Relaxed structures: SrAuP

Films of SrAuP with (001) faces were cut to different thicknesses. Each has the bulk's composition, and bare surfaces. Indices refer to the conventional cell of the ordered crystal (P213). The in-plane lattice was held at the bulk's, and all atoms relaxed.

SrAuP (P213), relaxed in PBEsol:
{"group": "P2_13", "cell": {"a": 6.544}, "sites": [["Au", "4a", 0.0912, 0.5912, 0.9088], ["P", "4a", 0.1976, 0.3024, 0.6976], ["Sr", "4a", 0.0772, 0.0772, 0.0772]]}

The (001) surface of SrAuP (P213), 6.5 Å film, relaxed in HSE06:
12
Lattice="6.6337 0 0 0 6.6337 0 0 0 18.8582" pbc="T T F"
P 1.204 1.436 6.445
Sr 2.869 3.687 7.228
Au 6.196 2.613 7.611
Sr 6.164 6.095 8.21
Au 2.621 0.71 8.33
P 4.515 2.042 9.211
P 2.118 5.359 9.647
Au 4.013 4.027 10.529
Sr 0.469 2.778 10.649
Au 0.437 5.93 11.247
Sr 3.765 0.371 11.63
P 5.43 4.753 12.414

The (001) surface of SrAuP (P213), 6.5 Å film, relaxed in PBEsol:
12
Lattice="6.544 0 0 0 6.544 0 0 0 18.8582" pbc="T T F"
P 1.189 1.372 6.505
Sr 2.824 3.673 7.225
Au 6.134 2.635 7.635
Sr 6.03 5.991 8.243
Au 2.624 0.668 8.335
P 4.454 2.021 9.194
P 2.09 5.293 9.664
Au 3.92 3.94 10.524
Sr 0.514 2.719 10.615
Au 0.41 5.907 11.223
Sr 3.72 0.401 11.633
P 5.355 4.644 12.353

The (001) surface of SrAuP (P213), 6.5 Å film, relaxed in r2SCAN:
12
Lattice="6.6189 0 0 0 6.6189 0 0 0 18.8582" pbc="T T F"
P 1.184 1.403 6.474
Sr 2.85 3.701 7.202
Au 6.182 2.641 7.616
Sr 6.106 6.065 8.234
Au 2.635 0.687 8.318
P 4.496 2.049 9.198
P 2.123 5.359 9.66
Au 3.984 3.996 10.54
Sr 0.513 2.756 10.624
Au 0.437 5.951 11.242
Sr 3.769 0.392 11.656
P 5.435 4.713 12.384

The (001) surface of SrAuP (P213), 9.8 Å film, relaxed in HSE06:
18
Lattice="6.6337 0 0 0 6.6337 0 0 0 22.1301" pbc="T T F"
P 1.251 1.33 6.439
Sr 2.842 3.64 7.208
Au 6.201 2.55 7.491
Sr 6.169 6.064 8.218
Au 2.619 0.646 8.385
P 4.53 2.074 9.115
P 2.032 5.281 9.659
Sr 0.497 2.819 10.569
Au 3.904 3.969 10.596
Au 0.587 5.982 11.534
Sr 3.814 0.498 11.561
P 5.349 4.669 12.471
P 1.213 1.243 13.015
Au 5.936 2.671 13.745
Sr 2.852 3.887 13.913
Au 2.884 0.767 14.64
Sr 6.159 6.311 14.922
P 4.568 1.987 15.691

The (001) surface of SrAuP (P213), 9.8 Å film, relaxed in PBEsol:
18
Lattice="6.544 0 0 0 6.544 0 0 0 22.1301" pbc="T T F"
P 1.224 1.32 6.52
Sr 2.813 3.65 7.227
Au 6.123 2.607 7.536
Sr 6.035 5.982 8.27
Au 2.597 0.65 8.418
P 4.46 2.066 9.126
P 2.015 5.23 9.675
Sr 0.533 2.756 10.545
Au 3.84 3.903 10.617
Au 0.568 5.913 11.513
Sr 3.805 0.516 11.585
P 5.287 4.586 12.455
P 1.188 1.206 13.004
Au 5.869 2.622 13.713
Sr 2.763 3.834 13.86
Au 2.851 0.665 14.594
Sr 6.085 6.166 14.903
P 4.496 1.952 15.61

The (001) surface of SrAuP (P213), 9.8 Å film, relaxed in r2SCAN:
18
Lattice="6.6189 0 0 0 6.6189 0 0 0 22.1301" pbc="T T F"
P 1.233 1.327 6.472
Sr 2.84 3.666 7.184
Au 6.187 2.597 7.502
Sr 6.118 6.045 8.237
Au 2.625 0.652 8.392
P 4.514 2.089 9.111
P 2.044 5.283 9.658
Sr 0.529 2.796 10.547
Au 3.889 3.955 10.621
Au 0.58 5.974 11.509
Sr 3.839 0.514 11.583
P 5.354 4.645 12.472
P 1.204 1.22 13.019
Au 5.934 2.657 13.738
Sr 2.808 3.883 13.893
Au 2.877 0.712 14.628
Sr 6.149 6.262 14.947
P 4.542 1.983 15.658

The (001) surface of SrAuP (P213), 13.1 Å film, relaxed in HSE06:
24
Lattice="6.6337 0 0 0 6.6337 0 0 0 25.4021" pbc="T T F"
P 1.241 1.347 6.407
Sr 2.821 3.659 7.196
Au 6.196 2.565 7.469
Sr 6.155 6.086 8.193
Au 2.601 0.661 8.356
P 4.52 2.069 9.083
P 1.999 5.321 9.66
Au 3.888 3.989 10.503
Sr 0.473 2.866 10.567
Sr 3.786 0.514 11.536
Au 0.605 6.056 11.584
P 5.33 4.669 12.387
P 1.304 1.352 13.015
Au 6.028 2.74 13.818
Sr 2.848 3.831 13.866
Sr 6.16 6.182 14.835
Au 2.746 0.672 14.9
P 4.635 2.004 15.742
P 2.114 5.386 16.319
Au 4.032 3.978 17.046
Sr 0.479 2.769 17.209
Au 0.438 5.882 17.933
Sr 3.813 0.343 18.206
P 5.393 4.664 18.995

The (001) surface of SrAuP (P213), 13.1 Å film, relaxed in PBEsol:
24
Lattice="6.544 0 0 0 6.544 0 0 0 25.4021" pbc="T T F"
P 1.217 1.31 6.508
Sr 2.788 3.652 7.233
Au 6.123 2.604 7.532
Sr 6.024 5.984 8.268
Au 2.582 0.647 8.416
P 4.453 2.045 9.106
P 1.983 5.251 9.696
Au 3.831 3.914 10.537
Sr 0.506 2.787 10.562
Sr 3.78 0.534 11.588
Au 0.598 5.96 11.584
P 5.274 4.574 12.383
P 1.27 1.302 13.019
Au 5.946 2.688 13.818
Sr 2.764 3.806 13.814
Sr 6.038 6.059 14.84
Au 2.713 0.642 14.865
P 4.561 1.979 15.707
P 2.091 5.317 16.296
Au 3.962 3.919 16.986
Sr 0.52 2.712 17.134
Au 0.421 5.876 17.87
Sr 3.756 0.38 18.169
P 5.327 4.582 18.894

The (001) surface of SrAuP (P213), 13.1 Å film, relaxed in r2SCAN:
24
Lattice="6.6189 0 0 0 6.6189 0 0 0 25.4021" pbc="T T F"
P 1.223 1.33 6.442
Sr 2.814 3.676 7.178
Au 6.183 2.599 7.483
Sr 6.104 6.056 8.218
Au 2.604 0.657 8.37
P 4.503 2.073 9.077
P 2.006 5.314 9.664
Sr 0.498 2.835 10.549
Au 3.872 3.968 10.519
Sr 3.806 0.53 11.563
Au 0.603 6.036 11.571
P 5.331 4.638 12.382
P 1.288 1.329 13.02
Au 6.016 2.727 13.831
Sr 2.813 3.839 13.839
Au 2.747 0.659 14.883
Sr 6.121 6.145 14.853
P 4.613 2.005 15.738
P 2.116 5.382 16.325
Au 4.015 3.966 17.032
Sr 0.515 2.746 17.184
Au 0.436 5.909 17.919
Sr 3.804 0.367 18.225
P 5.396 4.64 18.96
